Relaxed structures: TiSiC2

In TiSiC2, every Si atom was replaced by Ge, Zr, Nb or Hf. Each began in the structure of TiSiC2, and the atoms and the lattice relaxed within its symmetry.

TiSiC2 (P63mc), relaxed in LDA (VASP):
{"group": "P6_3mc", "cell": {"a": 3.151, "c": 10.582}, "sites": [["C", "2a", 0, 0, 0.0096], ["C", "2b", "1/3", "2/3", 0.242], ["Si", "2a", 0, 0, 0.1887], ["Ti", "2b", "1/3", "2/3", 0.4357]]}

TiGeC2 (P63mc), held on the lattice of TiSiC2, relaxed in LDA (VASP):
{"group": "P6_3mc", "cell": {"a": 3.151, "c": 10.581}, "sites": [["C", "2a", 0, 0, 0.0048], ["C", "2b", "1/3", "2/3", 0.2468], ["Ge", "2a", 0, 0, 0.1887], ["Ti", "2b", "1/3", "2/3", 0.4358]]}
